Relaxed structures: ZnSnP2

In ZnSnP2, one P atom in 16 was replaced by Si or S. All runs used one cell of 32 atoms, in which the atoms and the lattice relaxed.

ZnSnP2 (I-42d), relaxed in HISS:
{"group": "I-42d", "cell": {"a": 5.634, "c": 11.278}, "sites": [["P", "8d", 0.2332, 0.75, 0.125], ["Sn", "4b", 0, 0, 0.5], ["Zn", "4a", 0, 0, 0]]}

Si substituting for P in ZnSnP2 (I-42d), 1 in 16, spin-polarized, relaxed in r2SCAN:
32
Lattice="5.6338 -5.643 -0.0106 -5.6338 -5.643 0.0106 0.0211 5.643 -11.4143" pbc="T T T"
Sn -2.782 2.817 -11.399
Zn 0.022 5.618 -11.396
P -1.263 -4.243 -9.982
P -4.317 -1.444 -9.985
P 1.314 -1.383 -10.017
P -1.247 1.384 -10.002
Zn -0.002 -2.765 -8.621
Sn -2.831 0.026 -8.564
Zn 0.01 2.809 -8.564
Sn 2.841 -0.004 -8.549
Si 1.422 -4.005 -7.137
P -1.404 -1.545 -7.143
P 4.247 -1.545 -7.13
P 1.422 1.527 -7.137
Sn 0.041 -5.617 -5.698
Zn -2.8 -2.834 -5.698
Zn 2.845 -2.765 -5.652
Sn 0.002 -0.004 -5.724
P 1.527 -7.087 -4.278
P -1.544 -4.259 -4.261
P 4.107 -4.243 -4.291
P 1.53 -1.383 -4.256
Zn 2.821 -5.668 -2.877
Sn -0.008 -2.826 -2.864
Sn 0.01 -8.488 -2.84
Zn -2.821 -5.629 -2.807
P 1.418 -4.365 -1.47
P -1.406 -6.951 -1.424
P -4.23 -4.365 -1.379
P -1.406 -1.294 -1.424
Zn 0.009 -5.629 -0.042
Sn 2.812 -2.845 -0.019

Si substituting for P in ZnSnP2 (I-42d), 1 in 16, spin-polarized, relaxed in PBEsol:
32
Lattice="5.6051 -5.6137 -0.0091 -5.6051 -5.6137 0.0091 0.0182 5.6137 -11.3667" pbc="T T T"
Sn -2.77 2.802 -11.348
Zn 0.019 5.586 -11.347
P 1.289 -1.372 -9.976
P -1.229 1.374 -9.957
P -1.247 -4.224 -9.942
P -4.312 -1.437 -9.941
Zn -0.011 -2.749 -8.593
Sn -2.823 0.029 -8.522
Sn 2.824 -0.005 -8.51
Zn 0.006 2.793 -8.529
Si 1.413 -3.955 -7.106
P -1.401 -1.552 -7.115
P 4.226 -1.552 -7.098
P 1.413 1.536 -7.106
Sn 0.043 -5.584 -5.682
Zn -2.786 -2.82 -5.675
Sn 0.001 -0.005 -5.703
Zn 2.836 -2.749 -5.62
P 1.532 -7.051 -4.263
P 4.072 -4.224 -4.271
P -1.551 -4.24 -4.247
P 1.536 -1.372 -4.237
Zn 2.806 -5.642 -2.866
Sn -0.01 -2.812 -2.856
Sn 0.011 -8.446 -2.828
Zn -2.807 -5.599 -2.793
P 1.41 -4.357 -1.468
P -1.399 -6.903 -1.419
P -4.208 -4.357 -1.369
P -1.399 -1.273 -1.419
Zn 0.009 -5.599 -0.044
Sn 2.796 -2.833 -0.018

S substituting for P in ZnSnP2 (I-42d), 1 in 16, relaxed in r2SCAN:
32
Lattice="5.674 -5.658 -0.0264 -5.674 -5.658 0.0264 0.0528 5.658 -11.3506" pbc="T T T"
Sn -2.774 -2.838 -11.331
Zn -5.619 -0.008 -11.307
P 1.358 -1.422 -9.957
P -1.178 1.431 -9.98
P -1.237 -4.259 -9.905
P -4.295 -1.406 -9.904
Zn 0.022 -2.772 -8.546
Sn -2.698 0.008 -8.538
Sn 2.867 0.002 -8.527
Zn 0.068 2.844 -8.523
S 1.451 -4.108 -7.101
P -1.361 -1.566 -7.065
P 4.264 -1.566 -7.137
P 1.451 1.531 -7.101
Zn -2.839 -2.814 -5.652
Zn 2.881 -2.772 -5.655
Sn 0.036 0.002 -5.674
Sn -0.073 -5.65 -5.637
P 1.524 -7.065 -4.271
P 4.14 -4.259 -4.297
P -1.593 -4.227 -4.195
P 1.545 -1.422 -4.244
Zn 2.848 -5.667 -2.869
Sn 0.003 -8.496 -2.844
Zn -2.85 -5.671 -2.787
Sn 0 -2.837 -2.822
P -1.412 -6.967 -1.412
P -4.269 -4.379 -1.38
P 1.445 -4.379 -1.444
P -1.412 -1.288 -1.412
Zn 0.026 -5.671 -0.038
Sn -2.824 -2.837 -0.003

S substituting for P in ZnSnP2 (I-42d), 1 in 16, relaxed in PBEsol:
32
Lattice="5.6473 -5.6382 -0.0178 -5.6473 -5.6382 0.0178 0.0357 5.6382 -11.2845" pbc="T T T"
Sn -2.778 -2.826 -11.268
Zn 0.039 5.63 -11.274
P -1.23 -4.242 -9.854
P -4.312 -1.4 -9.853
P 1.319 -1.414 -9.897
P -1.19 1.427 -9.912
Zn 0.009 -2.766 -8.496
Sn -2.707 -0.002 -8.483
Sn 2.84 0.004 -8.476
Zn 0.051 2.829 -8.474
S 1.434 -4.074 -7.057
P 4.233 -1.574 -7.096
P 1.434 1.543 -7.057
P -1.365 -1.574 -7.018
Sn -0.072 -5.64 -5.614
Zn -2.83 -2.809 -5.623
Zn 2.859 -2.766 -5.619
Sn 0.028 0.004 -5.638
P 4.098 -4.242 -4.261
P 1.533 -7.038 -4.244
P -1.589 -4.211 -4.185
P 1.549 -1.414 -4.217
Sn -0.001 -8.464 -2.829
Zn -2.831 -5.65 -2.784
Zn 2.83 -5.646 -2.84
Sn 0.002 -2.828 -2.805
P -1.407 -6.925 -1.406
P -4.247 -4.377 -1.389
P 1.433 -4.377 -1.424
P -1.407 -1.272 -1.406
Zn 0.016 -5.65 -0.028
Sn -2.817 -2.828 -0.008
